Relaxed structures: Ge3Si

In Ge3Si, one Ge atom in 24 (next to 4 Ge) was replaced by Al or Ga. All runs used one cell of 32 atoms, in which the atoms and the lattice relaxed.

Al substituting for Ge (next to 4 Ge) in Ge3Si (P-4m2), 1 in 24, relaxed in PBE (GPAW):
{"group": "I-42m", "cell": {"a": 11.369, "c": 11.397}, "sites": [["Al", "2b", 0, 0, 0.5], ["Ge", "2a", 0, 0, 0], ["Ge", "4c", 0, 0.5, 0], ["Ge", "8i", 0.1243, 0.1243, 0.6285], ["Ge", "8i", 0.1247, 0.1247, 0.1285], ["Ge", "8i", 0.2497, 0.2497, 0.5016], ["Ge", "16j", 0.1243, 0.3743, 0.3725], ["Si", "16j", 0.0017, 0.2502, 0.7505]]}

Ga substituting for Ge (next to 4 Ge) in Ge3Si (P-4m2), 1 in 24, relaxed in PBE (GPAW):
{"group": "I-42m", "cell": {"a": 11.366, "c": 11.39}, "sites": [["Ga", "2b", 0, 0, 0.5], ["Ge", "2a", 0, 0, 0], ["Ge", "4c", 0, 0.5, 0], ["Ge", "8i", 0.1239, 0.1239, 0.6279], ["Ge", "8i", 0.1247, 0.1247, 0.1285], ["Ge", "8i", 0.2496, 0.2496, 0.5014], ["Ge", "16j", 0.1245, 0.3744, 0.3723], ["Si", "16j", 0.0015, 0.25, 0.7502]]}
